Relaxed structures: TiPdPb

In TiPdPb, every Ti atom was replaced by Zr or Hf. Each began in the structure of TiPdPb, and the atoms and the lattice relaxed within its symmetry.

TiPdPb (F-43m), relaxed in SOGGA11-X (VASP):
{"group": "F-43m", "cell": {"a": 6.26}, "sites": [["Pb", "4b", 0, 0, 0.5], ["Pd", "4c", 0.25, 0.25, 0.25], ["Ti", "4a", 0, 0, 0]]}

ZrPdPb (F-43m), relaxed in PBEsol (VASP):
{"group": "F-43m", "cell": {"a": 6.392}, "sites": [["Pb", "4b", 0, 0, 0.5], ["Pd", "4c", 0.25, 0.25, 0.25], ["Zr", "4a", 0, 0, 0]]}

ZrPdPb (F-43m), relaxed in r2SCAN (our DFT code):
{"group": "F-43m", "cell": {"a": 6.439}, "sites": [["Pb", "4b", 0, 0, 0.5], ["Pd", "4c", 0.25, 0.25, 0.25], ["Zr", "4a", 0, 0, 0]]}

ZrPdPb (F-43m), relaxed in SOGGA11-X (VASP):
{"group": "F-43m", "cell": {"a": 6.455}, "sites": [["Pb", "4b", 0, 0, 0.5], ["Pd", "4c", 0.25, 0.25, 0.25], ["Zr", "4a", 0, 0, 0]]}

HfPdPb (F-43m), relaxed in HSE06 (our DFT code):
{"group": "F-43m", "cell": {"a": 6.4}, "sites": [["Hf", "4a", 0, 0, 0], ["Pb", "4b", 0, 0, 0.5], ["Pd", "4c", 0.25, 0.25, 0.25]]}

HfPdPb (F-43m), relaxed in LDA (GPAW):
{"group": "F-43m", "cell": {"a": 6.304}, "sites": [["Hf", "4a", 0, 0, 0], ["Pb", "4b", 0, 0, 0.5], ["Pd", "4c", 0.25, 0.25, 0.25]]}

HfPdPb (F-43m), relaxed in SOGGA11-X (VASP):
{"group": "F-43m", "cell": {"a": 6.414}, "sites": [["Hf", "4a", 0, 0, 0], ["Pb", "4b", 0, 0, 0.5], ["Pd", "4c", 0.25, 0.25, 0.25]]}

ZrPdPb (F-43m), held on the lattice of TiPdPb, relaxed in HSE06 (our DFT code):
{"group": "F-43m", "cell": {"a": 6.242}, "sites": [["Pb", "4b", 0, 0, 0.5], ["Pd", "4c", 0.25, 0.25, 0.25], ["Zr", "4a", 0, 0, 0]]}

ZrPdPb (F-43m), held on the lattice of TiPdPb, relaxed in PBEsol (VASP):
{"group": "F-43m", "cell": {"a": 6.228}, "sites": [["Pb", "4b", 0, 0, 0.5], ["Pd", "4c", 0.25, 0.25, 0.25], ["Zr", "4a", 0, 0, 0]]}

ZrPdPb (F-43m), held on the lattice of TiPdPb, relaxed in r2SCAN (our DFT code):
{"group": "F-43m", "cell": {"a": 6.268}, "sites": [["Pb", "4b", 0, 0, 0.5], ["Pd", "4c", 0.25, 0.25, 0.25], ["Zr", "4a", 0, 0, 0]]}

ZrPdPb (F-43m), held on the lattice of TiPdPb, relaxed in LDA (GPAW):
{"group": "F-43m", "cell": {"a": 6.164}, "sites": [["Pb", "4b", 0, 0, 0.5], ["Pd", "4c", 0.25, 0.25, 0.25], ["Zr", "4a", 0, 0, 0]]}

ZrPdPb (F-43m), held on the lattice of TiPdPb, relaxed in SOGGA11-X (VASP):
{"group": "F-43m", "cell": {"a": 6.26}, "sites": [["Pb", "4b", 0, 0, 0.5], ["Pd", "4c", 0.25, 0.25, 0.25], ["Zr", "4a", 0, 0, 0]]}
